Relaxed structures from a DFT study of interstitial As in GaSb (F-43m)

They can include metastable forms and reference structures, such as a clean host or a free molecule. Learned potentials proposed many of the starting structures, and made any amorphous part.

A periodic cell (AsGa27Sb27, charge -3), relaxed in r2SCAN+rVV10:
55
Lattice="9.157 0 -9.157 0 9.157 -9.157 9.157 9.157 0" pbc="T T T"
Ga 12.202 12.242 -18.26
Sb 10.665 10.649 -16.797
Sb 16.864 16.705 -16.842
Sb 13.733 13.777 -16.677
Ga 12.178 9.11 -15.241
Ga 12.356 15.357 -14.971
Ga 6.703 8.333 -14.597
Sb 7.62 10.646 -13.767
Sb 10.615 13.65 -13.763
Sb 10.598 7.626 -13.717
Sb 13.679 10.662 -13.698
Sb 16.815 13.672 -13.734
Ga 6.516 6.695 -12.863
As 13.272 15.743 -12.566
Ga 12.155 6.083 -12.215
Ga 9.117 15.164 -12.198
Ga 12.342 18.135 -12.215
Ga 9.151 9.236 -12.119
Ga 12.147 12.204 -12.13
Sb 10.63 4.548 -10.678
Sb 7.619 7.644 -10.673
Sb 13.687 7.612 -10.669
Sb 4.536 10.655 -10.659
Sb 16.776 10.655 -10.701
Sb 7.568 13.652 -10.684
Sb 13.732 13.773 -10.736
Sb 10.624 16.74 -10.679
Sb 10.695 10.663 -10.604
Ga 15.196 12.207 -9.277
Ga 12.143 15.145 -9.179
Ga 6.076 15.225 -9.152
Ga 9.145 18.274 -9.183
Ga 9.114 6.098 -9.138
Ga 6.067 9.115 -9.139
Ga 12.218 9.17 -9.061
Ga 9.119 12.163 -9.118
Sb 7.59 4.519 -7.677
Sb 10.698 7.512 -7.602
Sb 4.51 7.565 -7.643
Sb 7.61 10.603 -7.588
Sb 13.869 10.676 -7.643
Sb 10.697 13.649 -7.605
Ga 12.212 12.072 -6.164
Ga 9.115 2.999 -6.123
Ga 6.066 6.034 -6.125
Ga 9.182 9.072 -6.084
Ga 6.095 12.157 -6.076
Ga 9.181 15.152 -6.133
Sb 13.359 8.776 -5.559
Sb 4.504 4.528 -4.598
Sb 7.595 7.555 -4.583
Sb 10.699 10.596 -4.523
Ga 6.052 2.98 -3.089
Ga 6.082 9.106 -3.058
Ga 9.149 12.133 -3.081

A periodic cell (AsGa27Sb27, charge -1), relaxed in r2SCAN+rVV10:
55
Lattice="9.157 0 -9.157 0 9.157 -9.157 9.157 9.157 0" pbc="T T T"
Ga 18.255 18.243 -18.28
Ga 15.185 15.219 -18.198
Sb 10.65 10.63 -16.806
Sb 13.586 13.697 -16.722
Sb 16.764 16.782 -16.739
Ga 9.125 12.145 -15.289
Ga 12.183 9.146 -15.237
Ga 15.234 12.236 -15.234
Ga 18.275 15.214 -15.211
Sb 14.621 16.25 -14.587
Sb 10.66 7.609 -13.714
Sb 7.663 10.736 -13.66
Sb 13.719 10.667 -13.717
Sb 10.556 13.635 -13.724
Sb 16.858 13.616 -13.642
As 12.604 16.186 -12.697
Ga 6.137 6.093 -12.209
Ga 12.185 6.102 -12.16
Ga 9.154 9.133 -12.171
Ga 15.248 9.146 -12.186
Ga 12.181 12.195 -12.203
Ga 9.107 15.21 -12.152
Sb 7.619 7.616 -10.654
Sb 4.591 10.66 -10.701
Sb 10.676 10.674 -10.651
Sb 16.788 10.656 -10.653
Sb 13.725 13.741 -10.701
Sb 10.604 16.793 -10.656
Sb 10.689 4.531 -10.645
Sb 13.737 7.614 -10.64
Sb 7.573 13.741 -10.595
Ga 15.234 12.219 -9.2
Ga 12.174 15.267 -9.174
Ga 9.157 6.06 -9.122
Ga 6.086 9.14 -9.137
Ga 12.205 9.139 -9.128
Ga 3.075 12.131 -9.147
Ga 9.136 12.191 -9.126
Sb 13.694 10.76 -7.661
Sb 7.598 4.549 -7.62
Sb 4.545 7.618 -7.621
Sb 10.674 7.633 -7.592
Sb 7.582 10.69 -7.608
Sb 10.652 13.76 -7.627
Ga 6.132 0.264 -6.107
Ga 3.032 3.111 -6.11
Ga 6.094 6.11 -6.094
Ga 9.116 9.153 -6.102
Ga 12.07 6.162 -5.913
Sb 4.564 4.596 -4.552
Sb 10.686 10.69 -4.631
Sb 7.624 7.616 -4.55
Ga 3.005 0.099 -3.063
Ga 0.061 2.955 -3.017
Ga 6.099 3.087 -3.012

A periodic cell (AsGa27Sb27, charge +1), relaxed in r2SCAN+rVV10:
55
Lattice="9.157 0 -9.157 0 9.157 -9.157 9.157 9.157 0" pbc="T T T"
Sb 13.728 13.728 -16.82
Sb 16.773 16.766 -16.806
Sb 10.715 10.717 -16.739
Ga 18.31 15.262 -15.263
Ga 9.23 12.254 -15.188
Sb 13.761 16.793 -13.895
Sb 13.73 10.66 -13.755
Sb 16.803 13.646 -13.837
Sb 10.679 7.611 -13.737
Sb 7.681 10.717 -13.702
Sb 10.743 13.787 -13.68
Ga 6.229 6.041 -12.271
Ga 9.167 9.131 -12.212
Ga 12.191 12.145 -12.227
Ga 18.3 12.205 -12.208
As 12.994 16.045 -11.427
Sb 10.667 4.566 -10.694
Sb 7.643 7.601 -10.713
Sb 13.713 7.616 -10.707
Sb 4.554 10.71 -10.71
Sb 10.668 10.658 -10.688
Sb 16.774 10.656 -10.705
Sb 13.757 13.568 -10.661
Sb 7.596 13.723 -10.696
Sb 10.527 16.788 -10.665
Ga 6 9.059 -9.257
Ga 12.194 3.055 -9.172
Ga 9.152 6.094 -9.169
Ga 12.199 9.134 -9.18
Ga 9.082 12.146 -9.201
Ga 6.216 3 -9.052
Ga 9.104 0.098 -9.044
Ga 12.14 15.194 -9.033
Sb 10.665 7.633 -7.654
Sb 7.532 10.605 -7.729
Sb 7.684 4.592 -7.576
Sb 4.542 7.596 -7.619
Sb 13.718 10.661 -7.646
Sb 10.575 13.642 -7.616
Ga 6.225 0.101 -6.162
Ga 12.189 6.087 -6.166
Ga 9.089 9.14 -6.174
Ga 6.065 12.151 -6.178
Ga 6.089 6.093 -6.109
Ga 3.045 9.129 -6.094
Ga 12.207 12.202 -6.122
Sb 10.591 10.706 -4.668
Sb 4.561 4.566 -4.598
Sb 7.61 7.63 -4.6
Ga 2.991 0.132 -3.114
Ga 6.086 3.055 -3.072
Ga 3.039 6.077 -3.064
Ga 9.097 6.08 -3.076
Ga 6.082 9.134 -3.07
Ga 6.08 6.103 -0.028

A periodic cell (AsGa27Sb27, charge -2, atomic moments summing to 0.5 μB), relaxed in r2SCAN+rVV10:
55
Lattice="9.157 0 -9.157 0 9.157 -9.157 9.157 9.157 0" pbc="T T T"
Ga 12.213 12.207 -18.285
Ga 15.227 15.225 -18.297
Sb 10.679 10.647 -16.788
Sb 16.889 16.682 -16.848
Sb 13.74 13.731 -16.69
Ga 12.183 9.107 -15.225
Ga 12.277 15.208 -14.995
Ga 6.682 8.35 -14.653
Sb 7.606 10.64 -13.751
Sb 16.819 13.684 -13.755
Sb 10.603 7.621 -13.714
Sb 13.691 10.662 -13.694
Sb 10.582 13.599 -13.704
Ga 6.51 6.715 -12.89
As 13.244 15.79 -12.632
Ga 12.169 6.105 -12.201
Ga 9.091 15.176 -12.186
Ga 12.2 18.155 -12.21
Ga 9.152 9.218 -12.116
Ga 12.18 12.188 -12.104
Sb 13.76 13.802 -10.764
Sb 10.662 4.553 -10.67
Sb 7.628 7.624 -10.659
Sb 13.707 7.623 -10.659
Sb 4.531 10.615 -10.687
Sb 16.781 10.665 -10.7
Sb 7.554 13.65 -10.676
Sb 10.697 10.659 -10.602
Sb 10.601 16.72 -10.648
Ga 15.199 12.228 -9.286
Ga 12.174 15.145 -9.18
Ga 9.155 6.08 -9.121
Ga 6.062 9.1 -9.137
Ga 12.26 9.202 -9.063
Ga 9.116 12.162 -9.127
Sb 7.6 4.527 -7.67
Sb 4.512 7.564 -7.629
Sb 10.723 7.564 -7.577
Sb 7.608 10.601 -7.603
Sb 13.906 10.702 -7.615
Sb 10.712 13.639 -7.629
Ga 12.239 12.111 -6.161
Ga 9.102 2.986 -6.136
Ga 6.079 6.044 -6.12
Ga 9.175 9.102 -6.066
Ga 6.111 12.141 -6.074
Ga 9.215 15.14 -6.142
Sb 13.28 8.687 -5.619
Sb 4.516 4.555 -4.583
Sb 7.6 7.57 -4.579
Sb 10.682 10.663 -4.534
Ga 6.037 2.985 -3.083
Ga 6.091 9.115 -3.051
Ga 9.14 12.178 -3.057
Ga 9.141 9.144 -0.012

A periodic cell (AsGa27Sb27, atomic moments summing to 0.5 μB), relaxed in r2SCAN+rVV10:
55
Lattice="9.157 0 -9.157 0 9.157 -9.157 9.157 9.157 0" pbc="T T T"
Ga 18.282 18.281 -18.286
Ga 15.209 15.239 -18.24
Sb 10.656 10.652 -16.779
Sb 13.647 13.677 -16.767
Sb 16.784 16.799 -16.774
Ga 9.14 12.182 -15.268
Ga 12.184 9.144 -15.237
Ga 15.23 12.21 -15.219
Ga 18.273 15.24 -15.22
Sb 14.622 16.25 -14.595
Sb 10.661 7.612 -13.715
Sb 7.657 10.738 -13.664
Sb 13.713 10.66 -13.708
Sb 16.834 13.641 -13.663
Sb 10.592 13.671 -13.698
As 12.694 16.171 -12.721
Ga 12.184 6.097 -12.172
Ga 9.15 9.134 -12.186
Ga 15.243 9.142 -12.18
Ga 12.188 12.185 -12.189
Ga 9.105 15.237 -12.154
Ga 6.133 6.036 -12.139
Sb 10.674 4.548 -10.659
Sb 7.614 7.63 -10.657
Sb 4.586 10.668 -10.682
Sb 10.659 10.673 -10.655
Sb 16.784 10.657 -10.66
Sb 13.722 7.615 -10.649
Sb 7.585 13.738 -10.617
Sb 13.71 13.703 -10.642
Sb 10.614 16.785 -10.628
Ga 3.034 12.146 -9.155
Ga 15.259 12.2 -9.168
Ga 9.143 6.064 -9.129
Ga 6.08 9.139 -9.129
Ga 12.191 9.138 -9.14
Ga 9.129 12.192 -9.128
Ga 12.171 15.255 -9.134
Sb 13.669 10.756 -7.667
Sb 7.602 4.559 -7.609
Sb 4.548 7.618 -7.611
Sb 10.659 7.639 -7.599
Sb 7.586 10.685 -7.605
Sb 10.635 13.75 -7.615
Ga 6.155 0.275 -6.164
Ga 3.025 3.104 -6.099
Ga 6.086 6.1 -6.086
Ga 9.108 9.147 -6.089
Ga 12.102 6.086 -6.035
Sb 4.559 4.587 -4.551
Sb 10.674 10.685 -4.62
Sb 7.609 7.617 -4.549
Ga 2.969 0.1 -3.014
Ga 6.088 3.08 -3.015
Ga 9.193 12.131 -3.02

A periodic cell (AsGa27Sb27, charge +1), relaxed in r2SCAN+rVV10:
55
Lattice="9.157 0 -9.157 0 9.157 -9.157 9.157 9.157 0" pbc="T T T"
Ga 18.296 18.29 -18.302
Sb 10.655 10.65 -16.762
Sb 13.71 13.704 -16.797
Sb 16.734 16.758 -16.826
Ga 18.192 15.194 -15.304
Ga 15.226 18.256 -15.278
Ga 12.201 9.201 -15.204
Ga 9.169 12.17 -15.207
Sb 10.743 7.37 -13.859
Sb 13.68 16.762 -13.768
Sb 7.601 10.64 -13.749
Sb 13.734 10.704 -13.688
Sb 16.766 13.662 -13.736
Sb 10.668 13.759 -13.737
Ga 15.199 15.195 -12.311
Ga 15.252 9.138 -12.197
Ga 6.147 12.169 -12.18
Ga 12.318 12.379 -12.221
Ga 12.203 18.294 -12.206
Ga 9.343 9.777 -12.059
As 9.925 7.575 -11.388
Sb 10.692 4.47 -10.657
Sb 13.679 7.602 -10.739
Sb 4.592 10.649 -10.694
Sb 16.764 10.66 -10.662
Sb 7.615 13.759 -10.684
Sb 10.675 16.79 -10.675
Sb 7.464 7.356 -10.582
Sb 13.784 13.806 -10.617
Sb 10.886 11.059 -10.486
Ga 15.189 6.086 -9.187
Ga 12.147 9.115 -9.203
Ga 3.067 6.167 -9.124
Ga 6.135 9.204 -9.133
Ga 3.064 12.122 -9.135
Ga 15.24 12.171 -9.134
Ga 9.141 12.372 -9.051
Ga 9.121 5.901 -9.049
Sb 10.61 7.608 -7.665
Sb 4.59 7.686 -7.591
Sb 13.696 10.634 -7.648
Sb 7.67 10.708 -7.622
Sb 10.73 13.805 -7.565
Sb 7.577 4.481 -7.524
Ga 12.164 6.089 -6.16
Ga 6.098 6.107 -6.088
Ga 9.151 9.145 -6.093
Ga 6.077 12.174 -6.121
Ga 12.207 12.17 -6.104
Sb 4.663 4.474 -4.611
Sb 7.623 7.635 -4.573
Sb 10.681 10.665 -4.574
Ga 3.135 5.904 -3.077
Ga 9.151 6.117 -3.046
Ga 9.143 12.158 -3.038

A periodic cell (AsGa27Sb27, charge +1), relaxed in r2SCAN+rVV10:
55
Lattice="9.157 0 -9.157 0 9.157 -9.157 9.157 9.157 0" pbc="T T T"
Ga 15.23 15.209 -18.286
Sb 13.737 13.786 -16.673
Sb 16.667 16.661 -16.687
Sb 10.304 10.574 -16.535
Ga 9.153 6.077 -15.201
Ga 12.179 9.173 -15.244
Ga 15.217 18.289 -15.205
Sb 7.742 10.606 -13.778
Sb 10.727 7.556 -13.682
Sb 13.7 10.688 -13.714
Sb 16.714 13.754 -13.725
Sb 13.679 16.815 -13.663
Sb 10.658 13.78 -13.633
Ga 6.361 12.259 -12.353
Ga 9.222 9.105 -12.169
Ga 15.189 9.127 -12.185
Ga 12.19 12.2 -12.174
Ga 18.163 12.201 -12.222
Ga 15.216 15.268 -12.18
Ga 3.04 9.243 -12.089
Ga 9.162 15.342 -12.111
Sb 5.026 10.579 -10.907
Sb 10.556 4.562 -10.662
Sb 7.695 7.55 -10.679
Sb 13.693 13.751 -10.654
Sb 13.71 7.597 -10.621
Sb 10.687 10.671 -10.644
Sb 16.678 10.656 -10.643
Sb 7.668 13.75 -10.63
Sb 10.666 16.86 -10.559
Ga 3.811 12.193 -9.324
Ga 3.028 6.105 -9.11
Ga 18.08 9.046 -9.052
Ga 6.247 9.079 -9.118
Ga 12.185 9.131 -9.111
Ga 9.182 12.203 -9.116
Ga 15.173 12.187 -9.126
Ga 9.128 6.076 -9.046
Sb 7.508 4.605 -7.607
Sb 10.644 7.639 -7.576
Sb 4.548 7.695 -7.644
Sb 7.66 10.684 -7.589
Sb 13.698 10.654 -7.578
Sb 10.682 13.735 -7.579
Ga 3.031 3.033 -6.061
Ga 6.041 6.176 -6.077
Ga 6.102 12.171 -6.075
Ga 9.047 3.229 -6.005
Ga 12.136 6.138 -6.022
Ga 9.145 9.161 -6.024
Sb 4.621 4.533 -4.574
Sb 7.602 7.635 -4.527
Sb 10.654 10.709 -4.507
Ga 3.129 6.008 -3
As 1.77 2.031 -0.665

A periodic cell (AsGa64Sb64, charge -1), relaxed in r2SCAN+rVV10:
129
Lattice="-12.2093 0 12.2093 0 12.2093 12.2093 -12.2093 12.2093 0" pbc="T T T"
Ga -0.083 0.011 0.071
Ga -3.004 0.009 3.009
Ga -6.098 3.096 3.018
Ga -12.201 9.14 3.06
Sb -4.574 4.606 4.566
Sb -7.633 7.645 4.565
Sb -10.686 10.688 4.577
Sb -13.733 13.746 4.572
Ga -5.961 0.278 6.01
Ga -9.163 3.114 6.089
Ga -3.033 3.089 6.09
Ga -12.209 6.108 6.102
Ga -6.102 6.127 6.095
Ga -9.16 9.16 6.101
Ga -12.216 12.211 6.104
Ga -6.106 12.206 6.102
Ga -9.161 15.262 6.106
Ga -12.255 18.248 6.09
Sb -7.633 4.617 7.628
Sb -10.689 7.641 7.631
Sb -4.576 7.643 7.629
Sb -13.744 10.68 7.62
Sb -7.633 10.683 7.631
Sb -10.685 13.733 7.632
Sb -13.745 16.775 7.643
Sb -16.729 13.847 7.677
Ga -18.248 9.144 9.127
Ga -15.258 12.209 9.148
Ga -9.174 18.316 9.144
Ga -9.287 0.127 9.188
Ga -12.197 3.05 9.167
Ga -6.115 3.109 9.176
Ga -9.165 6.121 9.164
Ga -3.059 6.107 9.159
Ga -12.221 9.161 9.16
Ga -6.107 9.159 9.16
Ga -9.162 12.205 9.162
Ga -12.206 15.255 9.167
Ga -6.113 15.261 9.156
Ga -12.219 21.352 9.186
Sb -10.685 4.589 10.688
Sb -13.738 7.623 10.678
Sb -7.634 7.64 10.692
Sb -16.801 10.71 10.674
Sb -10.684 10.679 10.688
Sb -4.581 10.688 10.684
Sb -13.734 13.731 10.688
Sb -7.636 13.734 10.688
Sb -19.843 13.752 10.66
Sb -16.786 16.811 10.703
Sb -10.683 16.792 10.686
Sb -13.767 19.84 10.701
Ga -9.16 3.039 12.191
Ga -12.207 6.122 12.22
Ga -3.095 9.137 12.229
Ga -15.277 9.153 12.191
Ga -9.161 9.159 12.228
Ga -18.333 12.217 12.2
Ga -12.212 12.199 12.217
Ga -6.105 12.211 12.214
Ga -15.263 15.255 12.21
Ga -9.169 15.256 12.213
Ga -18.324 18.318 12.229
Ga -12.216 18.316 12.209
Sb -13.738 4.585 13.732
Sb -16.808 7.632 13.712
Sb -19.857 10.685 13.717
Sb -13.722 10.652 13.737
Sb -7.617 10.678 13.748
Sb -22.902 13.739 13.736
Sb -16.79 13.727 13.729
Sb -10.685 13.73 13.744
Sb -4.573 13.744 13.733
Sb -19.844 16.753 13.718
Sb -13.739 16.788 13.735
Sb -7.631 16.804 13.708
Sb -10.678 19.85 13.72
Sb -13.754 22.866 13.749
Sb -10.661 7.613 13.757
Sb -16.83 19.848 13.779
Ga -15.264 6.13 15.241
Ga -18.319 9.168 15.241
Ga -15.258 12.191 15.242
Ga -9.155 18.325 15.24
Ga -12.208 3.056 15.258
Ga -12.173 9.145 15.287
Ga -21.368 12.21 15.254
Ga -9.135 12.212 15.264
Ga -18.307 15.251 15.26
Ga -12.217 15.256 15.262
Ga -21.326 18.27 15.264
Ga -15.27 18.31 15.264
Ga -18.351 21.363 15.342
Sb -7.648 13.824 16.746
Sb -16.726 22.943 16.739
Sb -13.735 7.629 16.787
Sb -16.79 10.682 16.781
Sb -10.671 10.724 16.808
Sb -19.844 13.733 16.786
Sb -13.755 13.734 16.776
Sb -22.896 16.775 16.775
Sb -16.809 16.801 16.791
Sb -10.691 16.814 16.762
Sb -19.945 19.848 16.838
Sb -13.739 19.838 16.79
Ga -15.253 9.166 18.311
Ga -12.226 12.223 18.314
Ga -15.28 15.26 18.3
Ga -18.323 18.345 18.315
Ga -15.286 21.348 18.316
Ga -9.279 9.228 18.461
Sb -18.928 22.409 19.002
Sb -13.728 10.681 19.849
Sb -16.792 13.733 19.841
Sb -10.709 13.8 19.794
Sb -13.697 16.739 19.822
Sb -19.842 16.789 19.837
Sb -22.998 19.755 19.834
Sb -16.696 19.735 19.886
As -20.956 22.349 20.79
Ga -15.257 12.21 21.364
Ga -15.188 18.221 21.359
Sb -13.744 13.746 22.899
Sb -16.79 16.789 22.888
Sb -19.839 19.862 22.858
Sb -23.004 22.944 22.965
Ga -15.275 15.273 24.412
Ga -18.341 18.325 24.378
Ga -21.395 21.39 24.376

A periodic cell (AsGa64Sb64, charge -1), relaxed in r2SCAN+rVV10:
129
Lattice="-12.2093 0 12.2093 0 12.2093 12.2093 -12.2093 12.2093 0" pbc="T T T"
Ga -0.095 0.045 0.076
Ga -2.994 0.038 3.004
Ga -6.109 3.078 3.033
Ga -9.161 12.213 3.05
Sb -4.576 4.586 4.569
Sb -7.633 7.634 4.57
Sb -10.687 10.685 4.575
Sb -13.721 13.752 4.573
Ga -5.966 0.157 6.043
Ga -9.155 3.088 6.089
Ga -3.063 3.052 6.096
Ga -0.117 5.995 6.077
Ga -12.205 6.103 6.102
Ga -6.104 6.112 6.099
Ga -9.161 9.159 6.102
Ga -12.214 12.213 6.105
Ga -6.109 12.214 6.103
Sb -7.631 4.593 7.631
Sb -10.686 7.633 7.633
Sb -4.579 7.635 7.628
Sb -13.739 10.682 7.627
Sb -7.633 10.684 7.632
Sb -10.683 13.738 7.63
Sb -16.754 13.799 7.67
Sb -13.791 16.739 7.652
Ga -12.184 3.029 9.166
Ga -6.12 3.071 9.175
Ga -15.136 5.986 9.181
Ga -9.163 6.11 9.164
Ga -3.074 6.1 9.168
Ga -17.954 9.098 9.19
Ga -12.214 9.163 9.16
Ga -6.108 9.159 9.162
Ga -15.229 12.238 9.162
Ga -9.157 12.216 9.161
Ga -3.052 12.21 9.158
Ga -12.189 15.281 9.166
Ga -12.225 21.359 9.194
Sb -19.858 13.685 10.625
Sb -10.68 4.573 10.689
Sb -13.719 7.621 10.692
Sb -7.634 7.633 10.692
Sb -10.684 10.685 10.687
Sb -4.582 10.685 10.687
Sb -7.632 13.744 10.685
Sb -13.71 13.757 10.694
Sb -16.811 16.799 10.708
Sb -10.662 16.816 10.681
Sb -13.773 19.836 10.703
Sb -16.685 10.73 10.762
Ga -15.291 3.083 12.207
Ga -12.198 6.107 12.22
Ga -9.166 9.158 12.222
Ga -18.332 12.212 12.203
Ga -12.203 12.216 12.22
Ga -6.111 12.212 12.213
Ga -21.356 15.227 12.181
Ga -15.264 15.271 12.211
Ga -9.161 15.279 12.21
Ga -18.336 18.316 12.244
Ga -12.215 18.322 12.208
Ga -15.301 21.352 12.238
Ga -15.221 9.155 12.25
Sb -13.739 4.583 13.734
Sb -16.807 7.629 13.71
Sb -19.85 10.682 13.73
Sb -7.628 10.679 13.741
Sb -22.901 13.741 13.739
Sb -16.802 13.741 13.723
Sb -10.677 13.748 13.74
Sb -4.577 13.743 13.73
Sb -19.871 16.768 13.734
Sb -13.744 16.799 13.738
Sb -7.613 16.813 13.7
Sb -10.657 19.852 13.699
Sb -13.751 22.865 13.746
Sb -10.668 7.611 13.751
Sb -13.715 10.682 13.753
Sb -16.838 19.853 13.783
Ga -15.279 6.122 15.241
Ga -15.276 12.212 15.247
Ga -9.149 18.323 15.233
Ga -12.192 21.355 15.245
Ga -12.198 3.074 15.264
Ga -12.205 9.148 15.255
Ga -18.313 9.162 15.252
Ga -9.141 12.226 15.256
Ga -18.32 15.271 15.255
Ga -12.219 15.271 15.26
Ga -21.32 18.344 15.302
Ga -15.278 18.321 15.271
Ga -18.332 21.401 15.339
Sb -10.754 10.75 16.737
Sb -16.692 22.966 16.719
Sb -13.751 7.625 16.777
Sb -16.79 10.684 16.785
Sb -19.845 13.741 16.787
Sb -13.779 13.762 16.774
Sb -7.626 13.769 16.779
Sb -22.892 16.796 16.781
Sb -16.831 16.818 16.794
Sb -10.68 16.807 16.764
Sb -13.72 19.839 16.777
Sb -19.926 19.944 16.897
Ga -15.257 9.165 18.314
Ga -12.258 12.247 18.303
Ga -21.372 15.273 18.313
Ga -15.296 15.286 18.307
Ga -18.337 18.368 18.333
Ga -15.257 21.366 18.294
Ga -9.497 9.176 18.381
Sb -18.86 22.303 19.2
Sb -13.731 10.682 19.845
Sb -16.793 13.737 19.843
Sb -10.705 13.778 19.791
Sb -13.673 16.718 19.823
Sb -19.843 16.795 19.84
Sb -23.085 19.685 19.836
Sb -16.598 19.676 19.847
As -21.055 22.28 20.531
Ga -21.372 18.352 21.338
Ga -9.32 12.244 21.366
Ga -18.313 15.275 21.367
Sb -19.826 19.968 22.774
Sb -13.763 13.759 22.9
Sb -16.803 16.812 22.895
Sb -23.033 22.969 22.991
Ga -18.378 18.393 24.344
Ga -21.387 21.421 24.364

A periodic cell (AsGa64Sb64, charge +1), relaxed in r2SCAN+rVV10:
129
Lattice="-12.2093 0 12.2093 0 12.2093 12.2093 -12.2093 12.2093 0" pbc="T T T"
Ga -0.052 0.119 0.125
Ga -5.984 6.056 0.121
Ga -9.191 9.13 0.144
Ga -3.043 0.023 3.064
Ga -6.087 3.062 3.066
Ga -9.15 6.099 3.076
Ga -12.214 9.163 3.074
Ga -6.096 9.166 3.086
Ga -9.15 12.215 3.085
Sb -4.567 4.589 4.59
Sb -7.63 7.636 4.586
Sb -10.679 10.681 4.588
Sb -13.724 13.748 4.591
Ga -5.978 0.12 6.054
Ga -9.147 3.072 6.103
Ga -12.204 6.106 6.11
Ga -6.105 6.108 6.108
Ga -15.241 9.162 6.102
Ga -9.153 9.16 6.115
Ga -3.062 9.153 6.101
Ga -12.206 12.208 6.11
Ga -6.101 12.214 6.116
Ga -9.161 15.25 6.1
Ga -15.223 15.301 6.113
Sb -7.629 4.587 7.637
Sb -10.682 7.632 7.633
Sb -4.583 7.632 7.632
Sb -13.728 10.681 7.637
Sb -7.626 10.687 7.634
Sb -10.681 13.73 7.634
Sb -13.703 16.82 7.642
Sb -16.732 13.791 7.668
Ga -9.187 0.147 9.13
Ga -18.171 9.129 9.127
Ga -0.065 9.146 9.146
Ga -9.169 18.249 9.146
Ga -12.213 3.072 9.169
Ga -6.099 3.084 9.167
Ga -15.239 6.098 9.167
Ga -9.155 6.114 9.16
Ga -3.064 6.101 9.153
Ga -12.2 9.16 9.162
Ga -6.107 9.157 9.158
Ga -15.231 12.215 9.167
Ga -9.156 12.207 9.159
Ga -3.058 12.208 9.167
Ga -12.214 15.25 9.155
Ga -6.104 15.256 9.168
Sb -10.678 4.588 10.685
Sb -13.728 7.636 10.685
Sb -7.627 7.633 10.687
Sb -16.745 10.683 10.688
Sb -10.68 10.687 10.689
Sb -4.586 10.684 10.685
Sb -13.726 13.739 10.694
Sb -7.629 13.729 10.685
Sb -19.838 13.778 10.688
Sb -16.783 16.797 10.694
Sb -10.695 16.761 10.689
Sb -13.763 19.829 10.687
Ga -15.25 3.063 12.228
Ga -9.15 3.085 12.219
Ga -12.207 6.109 12.21
Ga -6.101 6.115 12.213
Ga -15.228 9.167 12.221
Ga -9.157 9.157 12.208
Ga -3.059 9.168 12.209
Ga -18.356 12.167 12.169
Ga -12.197 12.215 12.216
Ga -6.101 12.214 12.214
Ga -15.282 15.242 12.212
Ga -9.146 15.258 12.211
Ga -12.246 18.28 12.192
Sb -13.724 4.589 13.747
Sb -10.682 7.633 13.731
Sb -13.723 10.696 13.743
Sb -7.629 10.684 13.729
Sb -16.819 13.7 13.705
Sb -10.671 13.741 13.741
Sb -4.574 13.743 13.741
Sb -19.829 16.797 13.742
Sb -13.755 16.767 13.738
Sb -16.784 19.85 13.739
Sb -16.733 7.666 13.791
Sb -19.838 10.684 13.779
Sb -22.857 13.789 13.79
Sb -7.632 16.782 13.754
Sb -10.744 19.777 13.772
Sb -13.744 22.889 13.757
Ga -15.278 12.213 15.247
Ga -18.311 15.243 15.244
Ga -15.223 6.11 15.301
Ga -9.162 6.101 15.251
Ga -12.213 9.153 15.254
Ga -6.105 9.167 15.255
Ga -9.147 12.208 15.257
Ga -24.412 15.3 15.301
Ga -12.211 15.258 15.259
Ga -15.266 18.313 15.258
Sb -13.705 7.64 16.819
Sb -16.781 10.695 16.799
Sb -10.694 10.688 16.762
Sb -19.829 13.739 16.797
Sb -13.753 13.739 16.772
Sb -7.633 13.749 16.783
Sb -22.883 16.819 16.82
Sb -16.786 16.769 16.77
Sb -10.688 16.782 16.788
Sb -19.836 19.829 16.76
Sb -13.735 19.832 16.788
Sb -16.767 22.888 16.78
Ga -9.166 9.147 18.25
Ga -12.242 12.192 18.282
Ga -15.266 15.258 18.314
Ga -18.334 18.281 18.28
Ga -24.365 18.368 18.368
Sb -19.801 22.929 19.663
Sb -13.762 10.687 19.829
Sb -10.744 13.773 19.781
Sb -19.835 16.759 19.829
Sb -13.735 16.782 19.835
Sb -16.751 19.776 19.782
Sb -16.783 13.738 19.851
Sb -22.836 19.896 19.894
As -20.606 22.128 22.126
Sb -13.742 13.75 22.89
Sb -16.771 16.781 22.891
Sb -19.805 19.663 22.93
Sb -23.071 22.929 22.932
